Relaxed structures: Ni8Sn2Sb

Films of Ni8Sn2Sb with (001) faces were cut to different thicknesses. Each has the bulk's composition, and bare surfaces. Indices refer to the conventional cell of the ordered crystal (Immm). The in-plane lattice was held at the bulk's, and all atoms relaxed.

The (001) surface of Ni8Sn2Sb (Immm), 5.5 Å film, relaxed in r2SCAN:
11
Lattice="3.6797 0 0 0 7.2922 0 0 0 16.8299" pbc="T T F"
Sn 1.84 0 6.563
Ni 1.84 3.646 6.692
Ni 0 1.761 6.762
Ni 0 5.531 6.762
Ni 1.84 1.793 8.415
Sb 0 3.646 8.415
Ni 1.84 5.499 8.415
Ni 0 1.761 10.068
Ni 1.84 3.646 10.137
Ni 0 5.531 10.068
Sn 1.84 0 10.267

The (001) surface of Ni8Sn2Sb (Immm), 5.5 Å film, relaxed in PBEsol:
11
Lattice="3.6538 0 0 0 7.303 0 0 0 16.8299" pbc="T T F"
Sn 1.827 0 6.596
Ni 1.827 3.651 6.683
Ni 0 1.774 6.759
Ni 0 5.529 6.759
Ni 1.827 1.813 8.415
Sb 0 3.651 8.415
Ni 1.827 5.49 8.415
Ni 0 1.774 10.071
Ni 1.827 3.651 10.147
Ni 0 5.529 10.071
Sn 1.827 0 10.234

The (001) surface of Ni8Sn2Sb (Immm), 5.5 Å film, relaxed in r2SCAN+rVV10:
11
Lattice="3.6612 0 0 0 7.2808 0 0 0 16.8299" pbc="T T F"
Sn 1.831 0 6.568
Ni 1.831 3.64 6.689
Ni 0 1.766 6.758
Ni 0 5.515 6.758
Ni 1.831 1.79 8.415
Sb 0 3.64 8.415
Ni 1.831 5.491 8.415
Ni 0 1.766 10.072
Ni 1.831 3.64 10.14
Ni 0 5.515 10.072
Sn 1.831 0 10.262

The (001) surface of Ni8Sn2Sb (Immm), 10.9 Å film, relaxed in r2SCAN:
22
Lattice="3.6797 0 0 0 7.2922 0 0 0 22.2861" pbc="T T F"
Sn 1.84 0 6.559
Ni 0 1.769 6.724
Ni 1.84 3.646 6.672
Ni 0 5.523 6.724
Ni 1.84 1.86 8.391
Sb 0 3.646 8.425
Ni 1.84 5.432 8.391
Sn 1.84 0 10.056
Ni 0 1.863 10.256
Ni 1.84 3.646 10.321
Ni 0 5.429 10.256
Ni 0 0 11.966
Ni 1.84 1.783 12.03
Ni 1.84 5.509 12.03
Sn 0 3.646 12.23
Sb 1.84 0 13.861
Ni 0 1.786 13.895
Ni 0 5.507 13.895
Ni 0 0 15.614
Ni 1.84 1.877 15.563
Ni 1.84 5.415 15.563
Sn 0 3.646 15.727

The (001) surface of Ni8Sn2Sb (Immm), 10.9 Å film, relaxed in PBEsol:
22
Lattice="3.6538 0 0 0 7.303 0 0 0 22.2861" pbc="T T F"
Sn 1.827 0 6.599
Ni 0 1.784 6.738
Ni 1.827 3.651 6.683
Ni 0 5.519 6.738
Ni 1.827 1.87 8.406
Sb 0 3.651 8.442
Ni 1.827 5.433 8.406
Sn 1.827 0 10.052
Ni 0 1.866 10.262
Ni 1.827 3.651 10.328
Ni 0 5.437 10.262
Ni 0 0 11.959
Ni 1.827 1.786 12.024
Ni 1.827 5.517 12.024
Sn 0 3.651 12.234
Sb 1.827 0 13.844
Ni 0 1.782 13.88
Ni 0 5.521 13.88
Ni 1.827 1.868 15.548
Ni 1.827 5.435 15.548
Ni 0 0 15.603
Sn 0 3.651 15.687

The (001) surface of Ni8Sn2Sb (Immm), 10.9 Å film, relaxed in r2SCAN+rVV10:
22
Lattice="3.6612 0 0 0 7.2808 0 0 0 22.2861" pbc="T T F"
Sn 1.831 0 6.577
Ni 0 1.775 6.733
Ni 1.831 3.64 6.68
Ni 0 5.506 6.733
Ni 1.831 1.858 8.401
Sb 0 3.64 8.438
Ni 1.831 5.423 8.401
Sn 1.831 0 10.056
Ni 0 1.858 10.26
Ni 1.831 3.64 10.323
Ni 0 5.423 10.26
Ni 0 0 11.963
Ni 1.831 1.782 12.026
Ni 1.831 5.498 12.026
Sn 0 3.64 12.23
Sb 1.831 0 13.848
Ni 0 1.782 13.885
Ni 0 5.499 13.885
Ni 0 0 15.606
Ni 1.831 1.866 15.553
Ni 1.831 5.415 15.553
Sn 0 3.64 15.709

The (001) surface of Ni8Sn2Sb (Immm), 16.4 Å film, relaxed in r2SCAN:
33
Lattice="3.6797 0 0 0 7.2922 0 0 0 27.7423" pbc="T T F"
Sn 1.84 0 6.552
Ni 0 1.767 6.71
Ni 1.84 3.646 6.655
Ni 0 5.525 6.71
Ni 1.84 1.865 8.379
Sb 0 3.646 8.406
Ni 1.84 5.427 8.379
Sn 1.84 0 10.037
Ni 0 1.863 10.239
Ni 0 5.429 10.239
Ni 1.84 3.646 10.304
Ni 0 0 11.94
Ni 1.84 1.784 12.009
Ni 1.84 5.509 12.009
Sn 0 3.646 12.216
Sb 1.84 0 13.871
Ni 0 1.725 13.871
Ni 0 5.568 13.871
Sn 0 3.646 15.526
Ni 1.84 1.784 15.734
Ni 1.84 5.509 15.734
Ni 0 0 15.803
Ni 1.84 3.646 17.438
Ni 0 1.863 17.503
Ni 0 5.429 17.503
Sn 1.84 0 17.705
Sb 0 3.646 19.336
Ni 1.84 1.865 19.364
Ni 1.84 5.427 19.364
Ni 0 1.767 21.032
Ni 0 5.525 21.032
Ni 1.84 3.646 21.087
Sn 1.84 0 21.191

The (001) surface of Ni8Sn2Sb (Immm), 16.4 Å film, relaxed in PBEsol:
33
Lattice="3.6538 0 0 0 7.303 0 0 0 27.7423" pbc="T T F"
Sn 1.827 0 6.608
Ni 0 1.781 6.741
Ni 1.827 3.651 6.681
Ni 0 5.521 6.741
Ni 1.827 1.874 8.409
Sb 0 3.651 8.439
Ni 1.827 5.429 8.409
Sn 1.827 0 10.05
Ni 0 1.865 10.26
Ni 1.827 3.651 10.326
Ni 0 5.438 10.26
Ni 0 0 11.951
Ni 1.827 1.785 12.02
Ni 1.827 5.518 12.02
Sn 0 3.651 12.232
Sb 1.827 0 13.871
Ni 0 1.727 13.871
Ni 0 5.576 13.871
Sn 0 3.651 15.511
Ni 1.827 1.785 15.723
Ni 1.827 5.518 15.723
Ni 0 0 15.792
Ni 1.827 3.651 17.416
Ni 0 1.865 17.482
Ni 0 5.438 17.482
Sn 1.827 0 17.692
Ni 1.827 1.874 19.333
Sb 0 3.651 19.303
Ni 1.827 5.429 19.333
Ni 0 1.781 21.002
Ni 0 5.521 21.002
Sn 1.827 0 21.135
Ni 1.827 3.651 21.061

The (001) surface of Ni8Sn2Sb (Immm), 16.4 Å film, relaxed in r2SCAN+rVV10:
33
Lattice="3.6612 0 0 0 7.2808 0 0 0 27.7423" pbc="T T F"
Sn 1.831 0 6.581
Ni 0 1.774 6.731
Ni 1.831 3.64 6.675
Ni 0 5.507 6.731
Ni 1.831 1.863 8.4
Sb 0 3.64 8.432
Ni 1.831 5.418 8.4
Sn 1.831 0 10.05
Ni 0 1.858 10.256
Ni 1.831 3.64 10.319
Ni 0 5.423 10.256
Ni 0 0 11.95
Ni 1.831 1.782 12.017
Ni 1.831 5.499 12.017
Sn 0 3.64 12.227
Sb 1.831 0 13.871
Ni 0 1.724 13.871
Ni 0 5.557 13.871
Sn 0 3.64 15.515
Ni 1.831 1.782 15.725
Ni 1.831 5.499 15.725
Ni 0 0 15.792
Ni 1.831 3.64 17.423
Ni 0 1.858 17.487
Ni 0 5.423 17.487
Sn 1.831 0 17.692
Ni 1.831 1.863 19.342
Sb 0 3.64 19.31
Ni 1.831 5.418 19.342
Ni 0 1.774 21.011
Ni 0 5.507 21.011
Ni 1.831 3.64 21.067
Sn 1.831 0 21.162
